Relaxed structures: Si2GeSn

Biaxial strain was applied to Si2GeSn in the (110) plane. Positive strain is tensile. Indices refer to the conventional cell of the ordered crystal (P-4m2). On the cubic axes of the simpler crystal in which Ge and Sn aren't told apart, (110) is of the type {100}. The atoms and the rest of the lattice relaxed, so that the only stress is the imposed one.

Si2GeSn (P-4m2), -1% biaxial strain in the (110) plane, relaxed in r2SCAN (VASP):
{"group": "C222", "cell": {"a": 5.714, "b": 5.816, "c": 5.742}, "sites": [["Ge", "2c", 0, 0.5, 0.5], ["Si", "4k", 0.25, 0.25, 0.2687], ["Sn", "2a", 0, 0, 0]]}

Si2GeSn (P-4m2), -1% biaxial strain in the (110) plane, relaxed in PBEsol (GPAW):
{"group": "C222", "cell": {"a": 5.713, "b": 5.818, "c": 5.729}, "sites": [["Ge", "2c", 0, 0.5, 0.5], ["Si", "4k", 0.25, 0.25, 0.2682], ["Sn", "2a", 0, 0, 0]]}

Si2GeSn (P-4m2), -1% biaxial strain in the (110) plane, relaxed in LDA (VASP):
{"group": "C222", "cell": {"a": 5.669, "b": 5.774, "c": 5.689}, "sites": [["Ge", "2c", 0, 0.5, 0.5], ["Si", "4k", 0.25, 0.25, 0.2689], ["Sn", "2a", 0, 0, 0]]}

Si2GeSn (P-4m2), -0.5% biaxial strain in the (110) plane, relaxed in r2SCAN (VASP):
{"group": "C222", "cell": {"a": 5.743, "b": 5.794, "c": 5.771}, "sites": [["Ge", "2c", 0, 0.5, 0.5], ["Si", "4k", 0.25, 0.25, 0.2686], ["Sn", "2a", 0, 0, 0]]}

Si2GeSn (P-4m2), -0.5% biaxial strain in the (110) plane, relaxed in PBEsol (GPAW):
{"group": "C222", "cell": {"a": 5.742, "b": 5.794, "c": 5.758}, "sites": [["Ge", "2c", 0, 0.5, 0.5], ["Si", "4k", 0.25, 0.25, 0.2681], ["Sn", "2a", 0, 0, 0]]}

Si2GeSn (P-4m2), -0.5% biaxial strain in the (110) plane, relaxed in LDA (VASP):
{"group": "C222", "cell": {"a": 5.697, "b": 5.75, "c": 5.718}, "sites": [["Ge", "2c", 0, 0.5, 0.5], ["Si", "4k", 0.25, 0.25, 0.2688], ["Sn", "2a", 0, 0, 0]]}

Si2GeSn (P-4m2), +0.5% biaxial strain in the (110) plane, relaxed in r2SCAN (VASP):
{"group": "C222", "cell": {"a": 5.75, "b": 5.801, "c": 5.829}, "sites": [["Ge", "2c", 0, 0.5, 0.5], ["Si", "4k", 0.25, 0.25, 0.7316], ["Sn", "2a", 0, 0, 0]]}

Si2GeSn (P-4m2), +0.5% biaxial strain in the (110) plane, relaxed in PBEsol (GPAW):
{"group": "C222", "cell": {"a": 5.746, "b": 5.799, "c": 5.816}, "sites": [["Ge", "2c", 0, 0.5, 0.5], ["Si", "4k", 0.25, 0.25, 0.7321], ["Sn", "2a", 0, 0, 0]]}

Si2GeSn (P-4m2), +0.5% biaxial strain in the (110) plane, relaxed in LDA (VASP):
{"group": "C222", "cell": {"a": 5.702, "b": 5.755, "c": 5.776}, "sites": [["Ge", "2c", 0, 0.5, 0.5], ["Si", "4k", 0.25, 0.25, 0.7314], ["Sn", "2a", 0, 0, 0]]}

Si2GeSn (P-4m2), +1% biaxial strain in the (110) plane, relaxed in r2SCAN (VASP):
{"group": "C222", "cell": {"a": 5.728, "b": 5.83, "c": 5.858}, "sites": [["Ge", "2c", 0, 0.5, 0.5], ["Si", "4k", 0.25, 0.25, 0.7316], ["Sn", "2a", 0, 0, 0]]}

Si2GeSn (P-4m2), +1% biaxial strain in the (110) plane, relaxed in PBEsol (GPAW):
{"group": "C222", "cell": {"a": 5.722, "b": 5.828, "c": 5.845}, "sites": [["Ge", "2c", 0, 0.5, 0.5], ["Si", "4k", 0.25, 0.25, 0.7322], ["Sn", "2a", 0, 0, 0]]}

Si2GeSn (P-4m2), +1% biaxial strain in the (110) plane, relaxed in LDA (VASP):
{"group": "C222", "cell": {"a": 5.678, "b": 5.783, "c": 5.804}, "sites": [["Ge", "2c", 0, 0.5, 0.5], ["Si", "4k", 0.25, 0.25, 0.7315], ["Sn", "2a", 0, 0, 0]]}

Si2GeSn (P-4m2), +1% biaxial strain in the (110) plane, other dimensions held, relaxed in r2SCAN (VASP):
{"group": "C222", "cell": {"a": 5.772, "b": 5.83, "c": 5.858}, "sites": [["Ge", "2c", 0, 0.5, 0.5], ["Si", "4k", 0.25, 0.25, 0.7318], ["Sn", "2a", 0, 0, 0]]}

Si2GeSn (P-4m2), +1% biaxial strain in the (110) plane, other dimensions held, relaxed in PBEsol (GPAW):
{"group": "C222", "cell": {"a": 5.77, "b": 5.828, "c": 5.845}, "sites": [["Ge", "2c", 0, 0.5, 0.5], ["Si", "4k", 0.25, 0.25, 0.7323], ["Sn", "2a", 0, 0, 0]]}

Si2GeSn (P-4m2), +1% biaxial strain in the (110) plane, other dimensions held, relaxed in LDA (VASP):
{"group": "C222", "cell": {"a": 5.726, "b": 5.783, "c": 5.804}, "sites": [["Ge", "2c", 0, 0.5, 0.5], ["Si", "4k", 0.25, 0.25, 0.7316], ["Sn", "2a", 0, 0, 0]]}
